Relaxed structures: CoNiB

One point defect at a time was put into CoNiB: Ni-on-Co antisite; O interstitial. The perfect cell has 24 atoms. Its lattice was held, and the atoms relaxed.

A neutral O interstitial in CoNiB (Ima2), 24-atom cell, spin-polarized, relaxed in PBEsol:
25
Lattice="-4.1592 -4.9171 0 -4.1592 4.9171 0 -4.1592 0 -4.9217" pbc="T T T"
Ni -7.122 -1.572 -4.601
Ni -5.356 1.572 -4.601
Ni -9.369 1.649 -4.497
Ni -7.268 3.268 -4.497
O -8.318 -2.459 -3.696
B -4.176 -0.096 -3.705
B -10.398 0 -3.731
B -6.239 0 -3.656
B -8.301 0.096 -3.705
Co -5.22 -1.635 -2.872
Co -7.258 1.635 -2.872
Co -7.183 -3.381 -2.798
Co -5.295 3.381 -2.798
Ni -7.289 -0.798 -2.012
Ni -3.165 -0.812 -2.045
Ni -9.312 0.812 -2.045
Ni -5.188 0.798 -2.012
B -4.159 -2.459 -1.339
B -6.248 -2.424 -1.259
B -6.229 2.424 -1.259
B -4.159 2.459 -1.142
Co -5.169 -0.845 -0.377
Co -7.308 0.845 -0.377
Co -3.168 0.821 -0.421
Co -5.15 4.096 -0.421
